Relaxed structures: Co3PtSi4

Shear strain was applied to Co3PtSi4 between [0001] and [1-100]. The strain is the decrease of the right angle between them, in hundredths of a radian. Indices refer to the conventional cell of the ordered crystal (R3). On the cubic axes of the simpler crystal in which Co and Pt aren't told apart, [0001] is of the type <111> and [1-100] is of the type <211>. Only the atoms relaxed in the strained cells.

Co3PtSi4 (R3), +1.2% shear strain between [0001] and [1-100], relaxed in PBEsol (GPAW):
8
Lattice="2.6457 1.8527 3.1817 2.6126 -3.6581 0 2.6457 1.8527 -3.1817" pbc="T T T"
Si 3.477 0.56 -2.258
Co 4.359 -1.626 -1.59
Co 4.381 2.226 -0.636
Pt 2.8 0.015 0.001
Si 5.301 0.037 0.001
Si 3.454 -2.21 0.664
Si 3.483 1.707 1.594
Co 4.361 -0.52 2.224

Co3PtSi4 (R3), +2.4% shear strain between [0001] and [1-100], relaxed in PBEsol (GPAW):
8
Lattice="2.6567 1.8685 3.1817 2.5905 -3.6423 0 2.6567 1.8685 -3.1817" pbc="T T T"
Si 3.483 0.581 -2.256
Co 4.351 -1.6 -1.592
Co 4.395 2.251 -0.635
Pt 2.8 0.03 0.001
Si 5.301 0.075 0.003
Si 3.436 -2.194 0.664
Si 3.495 1.727 1.59
Co 4.355 -0.492 2.224

Co3PtSi4 (R3), +3.6% shear strain between [0001] and [1-100], relaxed in PBEsol (GPAW):
8
Lattice="2.6677 1.8843 3.1817 2.5685 -3.6265 0 2.6677 1.8843 -3.1817" pbc="T T T"
Si 3.489 0.602 -2.254
Co 4.343 -1.574 -1.595
Co 4.409 2.278 -0.634
Pt 2.8 0.044 0.002
Si 5.3 0.112 0.004
Si 3.418 -2.178 0.665
Si 3.507 1.747 1.587
Co 4.349 -0.464 2.225
